Computed properties of TiNb3SSe7 (Pm)

TiNb3SSe7 was modelled from WMo3SSe7 (Pm; itself made from MoSe2 by substitution) by replacing W by Ti, then replacing Mo by Nb.

r2SCAN+D3(BJ): meta-GGA DFT (VASP), gave the structure
rev-vdW-DF2: plane-wave DFT (VASP), relaxed for itself
HSE12s: hybrid DFT (VASP), at the r2SCAN+D3(BJ) geometry

Computing times, on virtual CPUs of a shared Intel Xeon server
Method | k-points | One run
r2SCAN+D3(BJ) (VASP) | 5×9×2 | not given
r2SCAN+D3(BJ) (GPAW) | 5×9×2 | 23 min on 8 CPUs
rev-vdW-DF2 (VASP) | 5×9×2 | not given
HSE12s (VASP) | 3×5×1 | not given
HSE06+D3(BJ) (VASP) | 3×5×1 | not given
PBEsol+DMFT (w2dynamics) | 10×6×4 | not given
One run is the wall time to compute the 12-atom cell from scratch, at fixed geometry with those k-points, plus any analysis of its bands, orbitals and charges, which differs between methods. DMFT's k-points and times are for primitive cells, which can have fewer atoms, and one run covers its bands and all the iterations of its loop.

r2SCAN+D3(BJ) tends to overstate a metal's moments. The formation energy's elemental references include the S8 molecule. HSE12s is a refit of the screened hybrid HSE06, with more exact exchange of half the range. The density of states is a broadened average over interpolated bands, and can be 20% or more from the value at the Fermi level itself. The spins were started parallel, and another order may lie lower. A review of the runs doubts the spin moment per atom and density of states from r2SCAN+D3(BJ) (VASP), rev-vdW-DF2 (VASP) and HSE06+D3(BJ) (VASP), as a missing or small moment may come from starting with too little spin, or none.

The crystal is monoclinic (Pm). Its primitive cell in extended XYZ format, in Å:
12
Lattice="5.9806 0 -0.016 0 3.4459 0 -0.0349 0 12.7838" pbc="T T T"
S 0.971 0 4.705
Se 1.955 1.723 11.256
Se 1.945 1.723 7.872
Se 0.988 0 1.575
Se 4.964 0 11.193
Se 4.016 1.723 4.875
Se 4.958 0 7.924
Se 4.003 1.723 1.592
Nb 1.018 0 9.569
Nb 2.009 1.723 3.256
Nb 3.898 1.723 9.56
Ti 4.95 0 3.231

Property | Method and value
Formation energy (eV/atom) | r2SCAN+D3(BJ) gives −1.054, rev-vdW-DF2 gives −0.936
Spin moment per atom (μB) | r2SCAN+D3(BJ) gives 0.09, rev-vdW-DF2 gives 0.07, HSE12s gives 0.25
Volume per atom (Å³) | r2SCAN+D3(BJ) gives 21.95, rev-vdW-DF2 gives 21.74
Density of states within 0.4 eV of E_F (states/eV per atom) | r2SCAN+D3(BJ) gives 0.51, rev-vdW-DF2 gives 0.68

It has no band gap in r2SCAN+D3(BJ), and the states at the Fermi level are mainly Nb d. In GPAW, r2SCAN+D3(BJ) gives a density of states within 0.4 eV of E_F of 0.38 states/eV per atom. OFR2 in the program VASP has no result, as it failed a test of convergence. Dynamical mean-field theory (PBEsol+DMFT in w2dynamics; U = 3 eV and J = 0.48 eV on Nb d; U = 3.7 eV and J = 0.57 eV on Ti d; a static U of 3 eV on S p and 3 eV on Se p) describes the paramagnet at 600 K. Such results depend on U and J, and some true Mott insulators stay metals. The paramagnet is a Fermi liquid. It has a mass enhancement of 1.2 and no large unscreened d moment.